Relaxed structures: Ta2Nb5N7

The amount of P in Ta2Nb5N7 was varied, by putting it in place of one N atom (site 3 of 4) in cells of 42 and 14 atoms. In each cell the atoms and the lattice relaxed.

Ta2Nb5N7 (P-6m2), relaxed in PBEsol (our DFT code):
{"group": "P-6m2", "cell": {"a": 2.932, "c": 20.033}, "sites": [["N", "1c", "1/3", "2/3", 0], ["N", "2h", "1/3", "2/3", 0.1433], ["N", "2h", "1/3", "2/3", 0.2853], ["N", "2h", "1/3", "2/3", 0.4286], ["Nb", "1f", "2/3", "1/3", 0.5], ["Nb", "2i", "2/3", "1/3", 0.0713], ["Nb", "2i", "2/3", "1/3", 0.3573], ["Ta", "2i", "2/3", "1/3", 0.2143]]}

Ta2Nb5N7 (P-6m2), relaxed in SG4 (VASP):
{"group": "P-6m2", "cell": {"a": 2.929, "c": 20.017}, "sites": [["N", "1c", "1/3", "2/3", 0], ["N", "2h", "1/3", "2/3", 0.1431], ["N", "2h", "1/3", "2/3", 0.2856], ["N", "2h", "1/3", "2/3", 0.4287], ["Nb", "1f", "2/3", "1/3", 0.5], ["Nb", "2i", "2/3", "1/3", 0.0713], ["Nb", "2i", "2/3", "1/3", 0.3574], ["Ta", "2i", "2/3", "1/3", 0.2143]]}

Ta2Nb5N7 (P-6m2), relaxed in optB88-vdW (VASP):
{"group": "P-6m2", "cell": {"a": 2.97, "c": 20.335}, "sites": [["N", "1c", "1/3", "2/3", 0], ["N", "2h", "1/3", "2/3", 0.144], ["N", "2h", "1/3", "2/3", 0.2846], ["N", "2h", "1/3", "2/3", 0.4285], ["Nb", "1f", "2/3", "1/3", 0.5], ["Nb", "2i", "2/3", "1/3", 0.0715], ["Nb", "2i", "2/3", "1/3", 0.357], ["Ta", "2i", "2/3", "1/3", 0.2143]]}

Ta2Nb5N7 (P-6m2), relaxed in MS2 (GPAW):
{"group": "P-6m2", "cell": {"a": 2.937, "c": 20.09}, "sites": [["N", "1c", "1/3", "2/3", 0], ["N", "2h", "1/3", "2/3", 0.1432], ["N", "2h", "1/3", "2/3", 0.2854], ["N", "2h", "1/3", "2/3", 0.4286], ["Nb", "1f", "2/3", "1/3", 0.5], ["Nb", "2i", "2/3", "1/3", 0.0714], ["Nb", "2i", "2/3", "1/3", 0.3573], ["Ta", "2i", "2/3", "1/3", 0.2143]]}

Ta2Nb5N7 (P-6m2), relaxed in HSE06 (our DFT code):
{"group": "P-6m2", "cell": {"a": 2.933, "c": 20.037}, "sites": [["N", "1c", "1/3", "2/3", 0], ["N", "2h", "1/3", "2/3", 0.1432], ["N", "2h", "1/3", "2/3", 0.2855], ["N", "2h", "1/3", "2/3", 0.4286], ["Nb", "1f", "2/3", "1/3", 0.5], ["Nb", "2i", "2/3", "1/3", 0.0713], ["Nb", "2i", "2/3", "1/3", 0.3574], ["Ta", "2i", "2/3", "1/3", 0.2143]]}

Ta2Nb5N7 (P-6m2), relaxed in r2SCANh+SOC (our DFT code):
{"group": "P-6m2", "cell": {"a": 2.94, "c": 20.1}, "sites": [["N", "1c", "1/3", "2/3", 0], ["N", "2h", "1/3", "2/3", 0.1435], ["N", "2h", "1/3", "2/3", 0.2852], ["N", "2h", "1/3", "2/3", 0.4285], ["Nb", "1f", "2/3", "1/3", 0.5], ["Nb", "2i", "2/3", "1/3", 0.0714], ["Nb", "2i", "2/3", "1/3", 0.3572], ["Ta", "2i", "2/3", "1/3", 0.2143]]}

P substituting for N (site 3 of 4) in Ta2Nb5N7 (P-6m2), 4.76% P, relaxed in r2SCAN (our DFT code):
{"group": "P31m", "cell": {"a": 5.146, "c": 20.296}, "sites": [["N", "1a", 0, 0, 0.002], ["N", "1a", 0, 0, 0.1442], ["N", "1a", 0, 0, 0.2844], ["N", "1a", 0, 0, 0.4266], ["N", "1a", 0, 0, 0.5678], ["N", "1a", 0, 0, 0.8603], ["N", "2b", "1/3", "2/3", 0.002], ["N", "2b", "1/3", "2/3", 0.1442], ["N", "2b", "1/3", "2/3", 0.2844], ["N", "2b", "1/3", "2/3", 0.4264], ["N", "2b", "1/3", "2/3", 0.5672], ["N", "2b", "1/3", "2/3", 0.7157], ["N", "2b", "1/3", "2/3", 0.8605], ["Nb", "3c", 0, 0.649, 0.6392], ["Nb", "3c", 0, 0.6665, 0.0727], ["Nb", "3c", 0, 0.6666, 0.3559], ["Nb", "3c", 0, 0.6678, 0.4973], ["Nb", "3c", 0, 0.6679, 0.9313], ["P", "1a", 0, 0, 0.7136], ["Ta", "3c", 0, 0.6509, 0.7894], ["Ta", "3c", 0, 0.6667, 0.2143]]}

P substituting for N (site 3 of 4) in Ta2Nb5N7 (P-6m2), 4.76% P, relaxed in PBEsol (our DFT code):
{"group": "P31m", "cell": {"a": 5.116, "c": 20.18}, "sites": [["N", "1a", 0, 0, 0.1398], ["N", "1a", 0, 0, 0.432], ["N", "1a", 0, 0, 0.5735], ["N", "1a", 0, 0, 0.7155], ["N", "1a", 0, 0, 0.856], ["N", "1a", 0, 0, 0.9979], ["N", "2b", "1/3", "2/3", 0.139], ["N", "2b", "1/3", "2/3", 0.2845], ["N", "2b", "1/3", "2/3", 0.4331], ["N", "2b", "1/3", "2/3", 0.5736], ["N", "2b", "1/3", "2/3", 0.7155], ["N", "2b", "1/3", "2/3", 0.856], ["N", "2b", "1/3", "2/3", 0.9979], ["Nb", "3c", 0, 0.3322, 0.5027], ["Nb", "3c", 0, 0.3322, 0.0686], ["Nb", "3c", 0, 0.3334, 0.9273], ["Nb", "3c", 0, 0.3334, 0.6441], ["Nb", "3c", 0, 0.3517, 0.361], ["P", "1a", 0, 0, 0.2866], ["Ta", "3c", 0, 0.3333, 0.7857], ["Ta", "3c", 0, 0.3494, 0.2105]]}

P substituting for N (site 3 of 4) in Ta2Nb5N7 (P-6m2), 4.76% P, relaxed in SG4 (VASP):
{"group": "P31m", "cell": {"a": 5.109, "c": 20.165}, "sites": [["N", "1a", 0, 0, 0.0021], ["N", "1a", 0, 0, 0.1438], ["N", "1a", 0, 0, 0.2848], ["N", "1a", 0, 0, 0.4265], ["N", "1a", 0, 0, 0.568], ["N", "1a", 0, 0, 0.8604], ["N", "2b", "1/3", "2/3", 0.0022], ["N", "2b", "1/3", "2/3", 0.1438], ["N", "2b", "1/3", "2/3", 0.2848], ["N", "2b", "1/3", "2/3", 0.4264], ["N", "2b", "1/3", "2/3", 0.5668], ["N", "2b", "1/3", "2/3", 0.7151], ["N", "2b", "1/3", "2/3", 0.8612], ["Nb", "3c", 0, 0.6483, 0.6389], ["Nb", "3c", 0, 0.6666, 0.356], ["Nb", "3c", 0, 0.6666, 0.0727], ["Nb", "3c", 0, 0.6678, 0.9315], ["Nb", "3c", 0, 0.6678, 0.4973], ["P", "1a", 0, 0, 0.7132], ["Ta", "3c", 0, 0.6508, 0.7895], ["Ta", "3c", 0, 0.6667, 0.2144]]}

P substituting for N (site 3 of 4) in Ta2Nb5N7 (P-6m2), 4.76% P, relaxed in HSE06 (our DFT code):
{"group": "P31m", "cell": {"a": 5.117, "c": 20.191}, "sites": [["N", "1a", 0, 0, 0.1394], ["N", "1a", 0, 0, 0.4323], ["N", "1a", 0, 0, 0.5734], ["N", "1a", 0, 0, 0.7152], ["N", "1a", 0, 0, 0.8561], ["N", "1a", 0, 0, 0.998], ["N", "2b", "1/3", "2/3", 0.1391], ["N", "2b", "1/3", "2/3", 0.2848], ["N", "2b", "1/3", "2/3", 0.4329], ["N", "2b", "1/3", "2/3", 0.5735], ["N", "2b", "1/3", "2/3", 0.7152], ["N", "2b", "1/3", "2/3", 0.8562], ["N", "2b", "1/3", "2/3", 0.9979], ["Nb", "3c", 0, 0.3322, 0.5027], ["Nb", "3c", 0, 0.3322, 0.0686], ["Nb", "3c", 0, 0.3334, 0.9273], ["Nb", "3c", 0, 0.3334, 0.644], ["Nb", "3c", 0, 0.3512, 0.361], ["P", "1a", 0, 0, 0.2867], ["Ta", "3c", 0, 0.3333, 0.7856], ["Ta", "3c", 0, 0.3489, 0.2106]]}

P substituting for N (site 3 of 4) in Ta2Nb5N7 (P-6m2), 4.76% P, relaxed in r2SCANh+SOC (our DFT code):
{"group": "P31m", "cell": {"a": 5.131, "c": 20.249}, "sites": [["N", "1a", 0, 0, 0.1395], ["N", "1a", 0, 0, 0.4323], ["N", "1a", 0, 0, 0.5735], ["N", "1a", 0, 0, 0.7155], ["N", "1a", 0, 0, 0.8559], ["N", "1a", 0, 0, 0.998], ["N", "2b", "1/3", "2/3", 0.1395], ["N", "2b", "1/3", "2/3", 0.2844], ["N", "2b", "1/3", "2/3", 0.4328], ["N", "2b", "1/3", "2/3", 0.5736], ["N", "2b", "1/3", "2/3", 0.7155], ["N", "2b", "1/3", "2/3", 0.8559], ["N", "2b", "1/3", "2/3", 0.9979], ["Nb", "3c", 0, 0.3322, 0.0687], ["Nb", "3c", 0, 0.3322, 0.5027], ["Nb", "3c", 0, 0.3334, 0.6441], ["Nb", "3c", 0, 0.3334, 0.9273], ["Nb", "3c", 0, 0.3509, 0.3608], ["P", "1a", 0, 0, 0.2864], ["Ta", "3c", 0, 0.3333, 0.7857], ["Ta", "3c", 0, 0.3489, 0.2107]]}

P substituting for N (site 3 of 4) in Ta2Nb5N7 (P-6m2), 14.3% P, relaxed in r2SCAN (our DFT code):
14
Lattice="2.9888 0 0 -1.4944 2.5884 0 0 0 20.7788" pbc="T T T"
Nb 1.494 0.863 1.279
N 0 1.726 2.707
Ta 1.494 0.863 4.159
P 0 1.726 5.939
Nb 1.494 0.863 7.708
N 0 1.726 9.184
Nb 1.494 0.863 10.588
N 0 1.726 12.026
Nb 1.494 0.863 13.455
N 0 1.726 14.906
Ta 1.494 0.863 16.324
N 0 1.726 17.746
Nb 1.494 0.863 19.192
N 0 1.726 20.628

P substituting for N (site 3 of 4) in Ta2Nb5N7 (P-6m2), 14.3% P, relaxed in PBEsol (our DFT code):
14
Lattice="2.9695 0 0 -1.4847 2.5716 0 0 0 20.6722" pbc="T T T"
Nb 1.485 0.857 1.267
N 0 1.714 2.684
Ta 1.485 0.857 4.13
P 0 1.714 5.912
Nb 1.485 0.857 7.68
N 0 1.714 9.143
Nb 1.485 0.857 10.539
N 0 1.714 11.967
Nb 1.485 0.857 13.387
N 0 1.714 14.826
Ta 1.485 0.857 16.24
N 0 1.714 17.657
Nb 1.485 0.857 19.093
N 0 1.714 20.518

P substituting for N (site 3 of 4) in Ta2Nb5N7 (P-6m2), 14.3% P, relaxed in SG4 (VASP):
14
Lattice="2.9653 0 0 -1.4826 2.568 0 0 0 20.6617" pbc="T T T"
Nb 1.483 0.856 1.266
N 0 1.712 2.678
Ta 1.483 0.856 4.128
P 0 1.712 5.914
Nb 1.483 0.856 7.679
N 0 1.712 9.139
Nb 1.483 0.856 10.534
N 0 1.712 11.96
Nb 1.483 0.856 13.379
N 0 1.712 14.814
Ta 1.483 0.856 16.231
N 0 1.712 17.652
Nb 1.483 0.856 19.084
N 0 1.712 20.507

P substituting for N (site 3 of 4) in Ta2Nb5N7 (P-6m2), 14.3% P, relaxed in optB88-vdW (VASP):
14
Lattice="3.0101 0 0 -1.5051 2.6068 0 0 0 20.9662" pbc="T T T"
Nb 1.505 0.869 1.291
N 0 1.738 2.741
Ta 1.505 0.869 4.193
P 0 1.738 5.984
Nb 1.505 0.869 7.778
N 0 1.738 9.263
Nb 1.505 0.869 10.684
N 0 1.738 12.137
Nb 1.505 0.869 13.58
N 0 1.738 15.052
Ta 1.505 0.869 16.472
N 0 1.738 17.895
Nb 1.505 0.869 19.363
N 0 1.738 20.812

P substituting for N (site 3 of 4) in Ta2Nb5N7 (P-6m2), 14.3% P, relaxed in MS2 (GPAW):
14
Lattice="2.976 0 0 -1.488 2.5773 0 0 0 20.7321" pbc="T T T"
Nb 1.488 0.859 1.271
N 0 1.718 2.689
Ta 1.488 0.859 4.14
P 0 1.718 5.925
Nb 1.488 0.859 7.705
N 0 1.718 9.17
Nb 1.488 0.859 10.571
N 0 1.718 12.002
Nb 1.488 0.859 13.427
N 0 1.718 14.868
Ta 1.488 0.859 16.287
N 0 1.718 17.71
Nb 1.488 0.859 19.148
N 0 1.718 20.578
